Si2CSn (R3m)

The starting structure is that of Si (Fd-3m), with 1/4 of the Si replaced by C and 1/4 of the Si replaced by Sn in one ordered arrangement.

Method
Structure relaxed by rev-vdW-DF2 in the program VASP.

Computing times, on virtual CPUs of a shared server
Method | k-points | One run
rev-vdW-DF2 (VASP) | 14×14×14 | 3.2 min on 1 CPU
r2SCAN (VASP) | 14×14×14 | 7.8 min on 2 CPUs
One run is the wall time to compute the 4-atom cell from scratch, at fixed geometry with those k-points, plus any analysis of its bands, orbitals and charges, which differs between methods.

A machine-learned potential finds that this structure, once disturbed, distorts and gains at least 73 meV per atom. The density of states is a broadened average over interpolated bands, and can be 20% or more from the value at the Fermi level itself. The formation energy's elemental references include diamond-cubic C. The Fermi velocity is from interpolated bands, which at times puts it 10 to 20% too low.

Structure
{"space_group": "R3m (No. 160, hexagonal axes)", "abc_angstrom": [3.087, 3.087, 24.801], "angles": [90, 90, 120], "sites": [["C", "3a", 0, 0, 0.3751], ["Si", "3a", 0, 0, 0.2979], ["Si", "3a", 0, 0, 0.7332], ["Sn", "3a", 0, 0, 0.8437]]}

Properties
Method | Formation energy (eV/atom) | Volume per atom (Å³) | Density of states at E_F (states/eV per atom) | Mean Fermi velocity (10⁵ m/s)
rev-vdW-DF2 | 0.241 | 17.05 | 0.29 | 9.2

It has no band gap in rev-vdW-DF2, and the states at the Fermi level are mainly Sn p and Si p.

Stability
In rev-vdW-DF2 it is unstable against its elements.